Relaxed structures: GaSe

In GaSe, every Se atom was replaced by S or Te. Each began in the structure of GaSe, and the atoms and the lattice relaxed within its symmetry.

GaSe (R3m), relaxed in LDA (SIESTA):
{"group": "R3m", "cell": {"a": 3.748, "c": 23.488}, "sites": [["Ga", "3a", 0, 0, 0.098], ["Ga", "3a", 0, 0, 0.9953], ["Se", "3a", 0, 0, 0.2785], ["Se", "3a", 0, 0, 0.4815]]}

GaS (R3m), relaxed in LDA (SIESTA):
{"group": "R3m", "cell": {"a": 3.553, "c": 22.666}, "sites": [["Ga", "3a", 0, 0, 0.0999], ["Ga", "3a", 0, 0, 0.9933], ["S", "3a", 0, 0, 0.2781], ["S", "3a", 0, 0, 0.4819]]}

GaTe (R3m), relaxed in LDA (SIESTA):
{"group": "R3m", "cell": {"a": 4.056, "c": 24.553}, "sites": [["Ga", "3a", 0, 0, 0.0025], ["Ga", "3a", 0, 0, 0.9044], ["Te", "3a", 0, 0, 0.5192], ["Te", "3a", 0, 0, 0.7207]]}

GaTe (R3m), held on the lattice of GaSe, relaxed in rev-vdW-DF2 (Quantum ESPRESSO):
{"group": "R3m", "cell": {"a": 3.789, "c": 24.005}, "sites": [["Ga", "3a", 0, 0, 0.0957], ["Ga", "3a", 0, 0, 0.9973], ["Te", "3a", 0, 0, 0.2734], ["Te", "3a", 0, 0, 0.4868]]}

GaTe (R3m), held on the lattice of GaSe, relaxed in LDA (SIESTA):
{"group": "R3m", "cell": {"a": 3.748, "c": 23.483}, "sites": [["Ga", "3a", 0, 0, 0.096], ["Ga", "3a", 0, 0, 0.997], ["Te", "3a", 0, 0, 0.2726], ["Te", "3a", 0, 0, 0.4876]]}
